Hf3VSe8 (R-3m)

Hf3VSe8 was built from Hf3VTe8 (C2/m) by replacing Te by Se.

Method
VASP relaxed the cell in rev-vdW-DF2, with PBE PAW potentials (V_sv, Se, Hf_pv), a 500 eV cutoff, Gaussian smearing of 0.1 eV. That geometry also served for MN15-L (VASP) and r2SCAN+D3(BJ) (GPAW).

Computing times, on virtual CPUs of a shared Intel Xeon server
Method | k-points | One run
rev-vdW-DF2 (VASP) | 5×5×5 | not given
MN15-L (VASP) | 5×5×5 | not given
r2SCAN+D3(BJ) (GPAW) | 5×5×5 | 8.5 min on 8 CPUs
HSE06+D3(BJ) (VASP) | 3×3×3 | not given
PBEsol+DMFT (w2dynamics) | 6×6×6 | not given
One run is the wall time to compute the 12-atom cell from scratch, at fixed geometry with those k-points, plus any analysis of its bands, orbitals and charges, which differs between methods. DMFT's k-points and times are for primitive cells, which can have fewer atoms, and one run covers its bands and all the iterations of its loop.

MN15-L is a nonseparable meta-GGA of the Minnesota family, fitted mostly to molecules. The density of states is a broadened average over interpolated bands, and can be 20% or more from the value at the Fermi level itself. The spins were started parallel, and another order may lie lower.

Structure
The crystal is trigonal (R-3m). Its primitive cell in extended XYZ format, in Å:
12
Lattice="6.3218 -3.65 0.0469 6.3218 3.65 0.0469 -4.2615 0 6.2995" pbc="T T T"
V 6.322 0 0.047
Se 2.095 0 1.64
Se 6.287 0 4.753
Se 0.045 0 4.764
Se 8.338 0 1.629
Se 3.086 -1.756 4.787
Se 5.297 1.756 1.606
Se 5.297 -1.756 1.606
Se 3.086 1.756 4.787
Hf 0 0 0
Hf 3.161 1.825 0.023
Hf 3.161 -1.825 0.023

Properties
Property | Method and value
Formation energy (eV/atom) | rev-vdW-DF2 gives −1.136
Spin moment per atom (μB) | rev-vdW-DF2 gives 0.10, MN15-L gives 0.09, r2SCAN+D3(BJ) gives 0.10
Volume per atom (Å³) | rev-vdW-DF2 gives 24.35
Density of states within 0.4 eV of E_F (states/eV per atom) | rev-vdW-DF2 gives 0.38, MN15-L gives 0.33, r2SCAN+D3(BJ) gives 0.30

It has no band gap in rev-vdW-DF2, and the states at the Fermi level are mainly V d and Se p. Dynamical mean-field theory (PBEsol+DMFT in w2dynamics; U = 4.9 eV and J = 0.64 eV on V d; a static U of 3 eV on Se p) describes the paramagnet at 600 K. Such results depend on U and J, and some true Mott insulators stay metals. The paramagnet is a metal whose quasiparticles are damped, so its mass enhancement is rough. It has a mass enhancement of 2.1 and unscreened d moments of up to 1.3 μB.